Relaxed structures: YB2

One point defect at a time was put into YB2: Y vacancy; O interstitial; H interstitial. The perfect cell has 24 atoms. Its lattice was held, and the atoms relaxed.

A neutral Y vacancy in YB2 (P6/mmm), 24-atom cell, relaxed in r2SCAN (VASP):
{"group": "P6/mmm", "cell": {"a": 6.6, "c": 7.727}, "sites": [["B", "4h", "1/3", "2/3", 0.2471], ["B", "12o", 0.1643, 0.3286, 0.2537], ["Y", "1b", 0, 0, 0.5], ["Y", "3f", 0, 0.5, 0], ["Y", "3g", 0, 0.5, 0.5]]}

A neutral O interstitial in YB2 (P6/mmm), 24-atom cell, relaxed in r2SCAN (VASP):
25
Lattice="6.6001 0 0 -3.3 5.7158 0 0 0 7.7266" pbc="T T T"
Y -1.624 2.823 0.011
Y 1.726 2.889 0.117
Y -0.056 5.671 0.117
B 1.641 0.94 1.975
B 4.973 0.944 1.975
B 0.005 1.886 1.975
B 3.335 1.894 1.976
B 0.001 3.779 1.976
B 3.336 3.804 1.975
B -1.654 4.733 1.975
B 1.674 4.77 1.975
Y 1.726 2.889 3.833
Y -0.056 5.67 3.833
Y -1.624 2.823 3.94
Y -3.293 5.713 3.95
B 4.583 0.745 5.839
B 1.768 1.035 5.839
O -0.735 1.283 5.835
B 3.264 1.875 5.839
B 0.372 2.124 5.839
B 0.053 3.832 5.839
B 3.313 3.801 5.838
B 1.529 4.707 5.839
B -1.639 4.752 5.838
Y -3.293 5.714 7.726

A neutral H interstitial in YB2 (P6/mmm), 24-atom cell, relaxed in r2SCAN (VASP):
{"group": "P3m1", "cell": {"a": 6.6, "c": 7.727}, "sites": [["B", "1a", 0, 0, 0.2475], ["B", "1a", 0, 0, 0.7461], ["B", "1c", "2/3", "1/3", 0.2485], ["B", "1c", "2/3", "1/3", 0.7458], ["B", "3d", 0.0025, 0.5013, 0.2507], ["B", "3d", 0.1665, 0.3331, 0.7501], ["B", "3d", 0.1713, 0.3426, 0.2544], ["B", "3d", 0.5001, 0.0001, 0.7499], ["H", "1a", 0, 0, 0.0825], ["Y", "1b", "1/3", "2/3", 0.503], ["Y", "1b", "1/3", "2/3", 0.9994], ["Y", "3d", 0.3338, 0.1669, 0.4983], ["Y", "3d", 0.337, 0.1685, 0.9974]]}

A neutral H interstitial in YB2 (P6/mmm), 24-atom cell, relaxed in PBEsol (VASP):
{"group": "P3m1", "cell": {"a": 6.546, "c": 7.643}, "sites": [["B", "1a", 0, 0, 0.2486], ["B", "1a", 0, 0, 0.7478], ["B", "1c", "2/3", "1/3", 0.2491], ["B", "1c", "2/3", "1/3", 0.7462], ["B", "3d", 0.002, 0.501, 0.2507], ["B", "3d", 0.1665, 0.3331, 0.7501], ["B", "3d", 0.1707, 0.3415, 0.2538], ["B", "3d", 0.5001, 0.0003, 0.7498], ["H", "1a", 0, 0, 0.0798], ["Y", "1b", "1/3", "2/3", 0.5027], ["Y", "1b", "1/3", "2/3", 0.9993], ["Y", "3d", 0.3336, 0.1668, 0.4984], ["Y", "3d", 0.3374, 0.1687, 0.9978]]}

A neutral H interstitial in YB2 (P6/mmm), 24-atom cell, relaxed in WC (GPAW):
{"group": "P3m1", "cell": {"a": 6.543, "c": 7.65}, "sites": [["B", "1a", 0, 0, 0.2486], ["B", "1a", 0, 0, 0.7476], ["B", "1c", "2/3", "1/3", 0.2492], ["B", "1c", "2/3", "1/3", 0.7463], ["B", "3d", 0.0022, 0.5011, 0.2506], ["B", "3d", 0.1664, 0.3328, 0.75], ["B", "3d", 0.1709, 0.3418, 0.2539], ["B", "3d", 0.5002, 0.0005, 0.7497], ["H", "1a", 0, 0, 0.0807], ["Y", "1b", "1/3", "2/3", 0.503], ["Y", "1b", "1/3", "2/3", 0.9989], ["Y", "3d", 0.3336, 0.1668, 0.4982], ["Y", "3d", 0.3375, 0.1687, 0.9978]]}
